Crystal record: Sc2Nb2Fe2Si3Ge (Cm)

This crystal was built from ScHfFeSi2 (C2/m) by replacing Hf by Nb, then replacing 25% of the Si by Ge in an ordered pattern.

Structure relaxed by r2SCAN in our DFT code. Also run on that structure: the hybrid HSE06 (our DFT code) and the hybrid HISS+SOC (our DFT code). Relaxed separately: PBEsol (our DFT code).

Computing times, on virtual CPUs of a shared AMD EPYC server
Method | k-points | One run
r2SCAN (our DFT code) | 9×9×4 | 2.5 min on 1 CPU
r2SCAN (VASP) | 9×9×4 | not given
PBEsol (our DFT code) | 9×9×4 | 1.8 min on 1 CPU
v2-sregTM (VASP) | 9×9×4 | not given
r2SCAN+rVV10 (our DFT code) | 9×9×4 | 1.7 min on 1 CPU
HSE06 (our DFT code) | 9×9×4 | 92 s on 8 CPUs
HISS+SOC (our DFT code) | 9×9×4 | 15 min on 16 CPUs
One run is the wall time to compute the 10-atom cell from scratch, at fixed geometry with those k-points, plus any analysis of its bands, orbitals and charges, which differs between methods.

The properties listed below are for a state with no moment on Fe. HSE06 tends to make a metal's bands too wide and its moments too large, so a GGA is often nearer to measurement. HISS+SOC tends to make a metal's bands too wide and its moments too large, so a GGA is often nearer to measurement. HISS is a doubly range-separated hybrid on PBE, with exact exchange only at middle range. The density of states is a broadened average over interpolated bands, and can be 20% or more from the value at the Fermi level itself.

Property | Method and value
Formation energy (eV/atom) | r2SCAN gives −0.522, PBEsol gives −0.673
Volume per atom (Å³) | r2SCAN gives 15.39, PBEsol gives 15.13
Density of states within 0.4 eV of E_F (states/eV per atom) | r2SCAN gives 0.71, HSE06 gives 0.51, PBEsol gives 0.76, HISS+SOC gives 0.44

It has no band gap in r2SCAN, and the states at the Fermi level are mainly Fe d, Sc d and Nb d. It has none in HSE06 or HISS+SOC either.

At 0 K, the machine-learned potential MACE-MPA-0 finds no imaginary vibration in a supercell of 40 atoms. Its r2SCAN energy of mixing from ScNbFeSi2 and ScNbFeGe2 in the C2/m structure is +33 meV/atom.

Monoclinic, Cm (No. 8), with a = 9.914 Å, b = 3.798 Å, c = 9.243 Å, β = 117.8°
Ge 2a (0.359, 0, 0.426)
Si 2a (0.647, 0, 0.576), 2a (0.488, 0, 0.128), 2a (0.510, 0, 0.869)
Sc 2a (0.189, 0, 0.105), 2a (0.809, 0, 0.893)
Fe 2a (0.279, 0, 0.626), 2a (0.714, 0, 0.377)
Nb 2a (0.006, 0, 0.332), 2a (0.999, 0, 0.668)